Computed properties of TaWCo4Al2 (P4/mmm)

This crystal was built from NbCo2Al (Fm-3m) by replacing 50% of the Nb by Ta in an ordered pattern, then replacing Nb by W.

We optimised the atoms and lattice with plane-wave PBEsol in VASP, keeping the symmetry. We then ran the hybrid HSE06 (VASP) on the result. For comparison we relaxed it with OFR2 (VASP).

Computing times, on virtual CPUs of a shared Intel Xeon server
Method | k-points | One run
PBEsol (VASP) | 9×9×7 | not given
OFR2 (VASP) | 9×9×7 | not given
TPSS (VASP) | 9×9×7 | not given
HSE06 (VASP) | 8×8×6 | not given
PBEsol+DMFT (w2dynamics) | 10×10×8 | 7 min on 8 CPUs
One run is the wall time to compute the 8-atom cell from scratch, at fixed geometry with those k-points, plus any analysis of its bands, orbitals and charges, which differs between methods. HSE06 (VASP) takes its exact exchange from every second k-point along each axis. DMFT's k-points and times are for primitive cells, which can have fewer atoms, and one run covers its bands and all the iterations of its loop.

The anisotropy is the energy with the spins across an axis, as a mean over such directions, less that with them along it. Here that axis is the crystal's main axis of symmetry. It is the spin-orbit part alone, with no dipolar or shape energy, for a perfectly ordered crystal at 0 K, from the magnetic force theorem on a finer k-mesh than the one listed (in the first method, 16×16×11). In tests on 17 metals, PBEsol gave the measured sign for 16, but came within a factor of two for only 10. HSE06 tends to make a metal's bands too wide and its moments too large, so a GGA is often nearer to measurement. OFR2 is an orbital-free form of r2SCAN, made for metals, which takes the density's Laplacian in place of the kinetic energy density. Bulk TaWCo4Al2 was computed with parallel spins. At its relaxed geometry under PBEsol, the lower of two antiparallel starts ends within 15 meV per magnetic atom, so the true order is left open.

Tetragonal, P4/mmm (No. 123), with a = 4.128 Å, c = 5.884 Å
Al 1b (0, 0, 1/2), 1c (1/2, 1/2, 0)
Co 4i (0, 1/2, 0.244)
W 1a (0, 0, 0)
Ta 1d (1/2, 1/2, 1/2)

Property | Method and value
Formation energy (eV/atom) | PBEsol gives −0.338
Spin moment per atom (μB) | PBEsol gives 0.49, HSE06 gives 0.62, OFR2 gives 0.62
Volume per atom (Å³) | PBEsol gives 12.53
Magnetocrystalline anisotropy (positive for an easy axis), in meV/atom | PBEsol gives −0.052

It has no band gap in PBEsol, and the states at the Fermi level are mainly Co d. It has none in HSE06 either. With levels on about a quarter more k-points along each axis than its usual fine mesh, PBEsol gives a magnetocrystalline anisotropy (positive for an easy axis) of −0.076 meV/atom. The machine-learned potential SevenNet-l3i5 has no result, as it relaxes the crystal to another structure. Dynamical mean-field theory (PBEsol+DMFT in w2dynamics; U = 7.3 eV and J = 0.88 eV on Co d) describes the paramagnet at 600 K. Such results depend on U and J. The paramagnet is a metal whose quasiparticles are damped, so its mass enhancement is rough. It has a mass enhancement of 1.8 and no large unscreened d moment.